Cubic TmNi3Al4O12 from first principles

The starting structure is that of ErFe4Cu3O12 (Im-3), with Er replaced by Tm, Cu replaced by Ni, and Fe replaced by Al.

VASP relaxed the atoms and the lattice in PBE+U, with PBE PAW potentials (O, Al, Ni_pv, Tm_3), a 520 eV cutoff, Gaussian smearing of 0.05 eV, U = 6.2 eV on Ni d and 5×5×5 k-points along the computed cell's own vectors. r2SCAN was run once at that geometry, with no U, from the same starting spins. The spins are collinear and spin–orbit coupling is left out, so no moment has an orbital part. An atom's moment is the part within a sphere round it, so the atoms' moments needn't add up to the cell's. In a test, such moments on V to Ni lay typically 0.2 to 0.4 μB from measured ordered moments. In a test, a search of spin orders like the one below ended with antiparallel spins for three in four known antiferromagnets, and with parallel ones for seven in eight ferromagnets.

Computing times, on virtual CPUs of a shared Intel Xeon server
Method | k-points | Work | Runs | Total CPU time
PBE+U (VASP) | 5×5×5 | 1 cell of 20 atoms, relaxed | 10 | 2.9 h
r2SCAN (VASP) | 5×5×5 | 1 cell of 20 atoms, fixed geometry | 1 | 37 min
A total includes any relaxation, mostly from another method's geometry, and further runs for band edges, spin states, other properties or references, whose cells and meshes can differ.

The 4f electrons of Tm are frozen in the core, as in Tm³⁺, so no computed moment includes theirs. By Hund's rules the free ion has 7 μB, from spin and orbit together, and a crystal's field can lower that. The PBE+U formation energy is against the pure elements, each relaxed by the same method but with no U on Ni. It includes the fitted corrections of Wang et al. (2021) that the Materials Project uses: −0.687 eV for each O and −2.541 eV for each Ni. In a test on known compounds, such values lay typically 0.05 eV per atom from measured enthalpies, and over 0.18 in one case of ten. It doesn't show whether the crystal is stable against other compounds.

Net spin moment of the 20-atom cell, without the 4f electrons of Tm: PBE+U gives 1.00 μB, r2SCAN gives 1.00 μB
Formation energy: PBE+U gives −2.555 eV/atom
Volume: PBE+U gives 9.18 Å³ per atom

In PBE+U the state given has antiparallel spins that don't cancel, and a gap at the computed k-points. Its spins started with sizes of 3 μB on Ni. The crystal was first relaxed from a start with parallel spins, and one other pattern of signs was then tried at that geometry. That lay 2 meV per atom of Ni below the first state, so it was relaxed in its turn and is the one given. The first had parallel spins, with a net moment of 3.00 μB for this cell. So small a difference leaves the true order open. The relaxation kept the symmetry of the atoms and their starting spins. Any distortions of under 0.02 Å were then averaged out.

The crystal is cubic (Im-3). Its 20-atom cell in JSON:
{"lattice_angstrom": [[-3.5805, 3.5805, 3.5805], [3.5805, -3.5805, 3.5805], [3.5805, 3.5805, -3.5805]], "species": ["O", "O", "O", "O", "O", "O", "O", "O", "O", "O", "O", "O", "Al", "Al", "Al", "Al", "Ni", "Ni", "Ni", "Tm"], "fractional": [[0.1769, 0.8734, 0.6966], [0.8231, 0.1266, 0.3034], [0.8231, 0.5197, 0.6966], [0.1769, 0.4803, 0.3034], [0.8734, 0.6966, 0.1769], [0.1266, 0.3034, 0.8231], [0.5197, 0.6966, 0.8231], [0.4803, 0.3034, 0.1769], [0.6966, 0.1769, 0.8734], [0.3034, 0.8231, 0.1266], [0.6966, 0.8231, 0.5197], [0.3034, 0.1769, 0.4803], [0.0, 0.0, 0.5], [0.5, 0.0, 0.0], [0.0, 0.5, 0.0], [0.5, 0.5, 0.5], [0.5, 0.0, 0.5], [0.0, 0.5, 0.5], [0.5, 0.5, 0.0], [0.0, 0.0, 0.0]]}

Spin moments in μB, without the 4f electrons of Tm, in the same order of atoms:
PBE+U: −0.05 −0.05 −0.05 −0.05 0.06 0.06 0.06 0.06 −0.07 −0.07 −0.07 −0.07 0.00 0.00 0.00 0.00 1.22 1.22 −1.22 0.01
r2SCAN: 0.01 0.01 0.01 0.01 0.05 0.05 0.05 0.05 −0.05 −0.05 −0.05 −0.05 0.00 0.00 0.00 0.00 0.93 0.94 −0.94 0.01